Tetragonal BaAl2S4 from first principles

The starting structure is a calculated one from the Open Quantum Materials Database.

How was it computed?
The geometry is from HSE06 (420 eV cutoff) under symmetry constraints. Single-point runs followed with r2SCAN+SOC and the hybrid HISS+SOC. Values from r2SCAN follow a separate relaxation.

Computing times, on virtual CPUs of a shared AMD EPYC server
Method | k-points | One run
HSE06 | 4×4×4 | 88 s on 2 CPUs
r2SCAN | 4×4×4 | 52 s on 1 CPU
r2SCAN+SOC | 4×4×4 | 76 s on 2 CPUs
HISS+SOC | 3×3×3 | 4.6 min on 4 CPUs
One run is the wall time to compute the 14-atom cell from scratch, at fixed geometry with those k-points, plus any analysis of its bands, orbitals and charges, which differs between methods. Semilocal runs correct the energies, forces and stresses of HISS+SOC for a coarse k-mesh, and a single run's time leaves them out.

The formation energy's elemental references include the S8 molecule. HISS is a doubly range-separated hybrid on PBE, with exact exchange only at middle range.

Where are the atoms?
The crystal is tetragonal (P4/nbm). Its primitive cell in extended XYZ format, in Å:
14
Lattice="7.8124 0 0 0 7.8124 0 0 0 5.9131" pbc="T T T"
Al 3.906 0 0
Al 0 3.906 0
Al 3.906 0 2.957
Al 0 3.906 2.957
S 6.603 5.115 1.468
S 5.115 6.603 4.446
S 2.697 6.603 1.468
S 1.209 5.115 4.446
S 1.209 2.697 1.468
S 2.697 1.209 4.446
S 5.115 1.209 1.468
S 6.603 2.697 4.446
Ba 0 0 0
Ba 3.906 3.906 0

What does the calculation predict?
Property | HSE06 | r2SCAN | r2SCAN+SOC | HISS+SOC
Band gap (eV) | 4.92 | 4.34 | 4.31 | 5.40
Formation energy (eV/atom) | −1.674 | −1.756 | n/a | n/a
Volume per atom (Å³) | 25.78 | 25.75 | n/a | n/a
Harmonic-mean electron mass (m_e) | n/a | 0.626 | 0.633 | n/a
Harmonic-mean hole mass (m_e) | n/a | n/a | 0.95 | 0.87

In HSE06 the gap is indirect.

What is known of its stability?
At 0 K, PBEsol in a DFT program finds no imaginary vibration at the zone centre.